Computed properties of Fe2Al (P-3m1)

The starting structure is a calculated one from the Alexandria database (agm003161324).

How was it computed?
The geometry is from r2SCAN (our DFT code, 500 eV cutoff) under symmetry constraints. Values from the hybrid HSE06 (our DFT code) and PBEsol (our DFT code) follow a separate relaxation.

Computing times, on virtual CPUs of a shared AMD EPYC server
Method | k-points | One run
r2SCAN (our DFT code) | 11×11×14 | 45 s on 1 CPU
r2SCAN (VASP) | 11×11×14 | not given
PBEsol (our DFT code) | 11×11×14 | 28 s on 1 CPU
revTPSS (VASP) | 11×11×14 | not given
rMGGAC (VASP) | 11×11×14 | not given
HSE06 (our DFT code) | 9×9×11 | 34 s on 4 CPUs
RPA@PBEsol (VASP) | n/a | not given
PBEsol+DMFT (w2dynamics) | 22×16×16 | not given
One run is the wall time to compute the 3-atom cell from scratch, at fixed geometry with those k-points, plus any analysis of its bands, orbitals and charges, which differs between methods. The RPA's time for a cell covers about twenty starts of its program, on the primitive cell and several k-meshes, which count as one run. DMFT's k-points and times are for primitive cells, which can have fewer atoms, and one run covers its bands and all the iterations of its loop.

r2SCAN tends to overstate a metal's moments. HSE06 tends to make a metal's bands too wide and its moments too large, so a GGA is often nearer to measurement. The density of states is a broadened average over interpolated bands, and can be 20% or more from the value at the Fermi level itself. Bulk Fe2Al was computed with parallel spins. At its relaxed geometry under PBEsol, the lower of two antiparallel starts ends about 80 meV per magnetic atom higher, and no other order was tried.

Where are the atoms?
data_Fe2Al
_symmetry_space_group_name_H-M 'P-3m1'
_symmetry_Int_Tables_number 164
_cell_length_a 4.086
_cell_length_b 4.086
_cell_length_c 2.557
_cell_angle_alpha 90
_cell_angle_beta 90
_cell_angle_gamma 120
loop_
_atom_site_label
_atom_site_fract_x
_atom_site_fract_y
_atom_site_fract_z
Al1 0 0 0
Fe1 0.3333 0.6667 0.3777

What is known of its stability?
At 0 K, PBEsol finds no imaginary vibration at the zone centre. The RPA's numerical error is about 5 meV per atom in a crystal with a clear gap and 15 in one without (40 in a magnetic metal), or at times three times that, so it doesn't resolve smaller differences. Its formation energies count from magnetic elements whose own energies can be 0.1 to 0.2 eV per atom off. In RPA@PBEsol (VASP), at the r2SCAN geometry and so with some strain energy, this crystal's formation energy from the elements is −0.221 eV/atom.

What does the calculation predict?
Formation energy (eV/atom): r2SCAN gives −0.229, HSE06 gives −0.200, PBEsol gives −0.232
Spin moment per atom (μB): r2SCAN gives 1.60, HSE06 gives 1.75, PBEsol gives 1.38
Volume per atom (Å³): r2SCAN gives 12.32, HSE06 gives 12.81, PBEsol gives 11.79
Bulk modulus (GPa): r2SCAN gives 155, HSE06 gives 137, PBEsol gives 170
Density of states at E_F (states/eV per atom): r2SCAN gives 0.37, HSE06 gives 0.27, PBEsol gives 0.59
Shear modulus (GPa): r2SCAN gives 84, PBEsol gives 83

It has no band gap in r2SCAN, and the states at the Fermi level are mainly Fe d. It has none in HSE06 either. Dynamical mean-field theory (PBEsol+DMFT in w2dynamics; U = 6.6 eV and J = 0.82 eV on Fe d) describes the paramagnet at 600 K. Such results depend on U and J. The paramagnet is a bad metal, in which d electrons of Fe scatter too strongly to form quasiparticles, so it has no mass enhancement. It has unscreened d moments of up to 1.7 μB.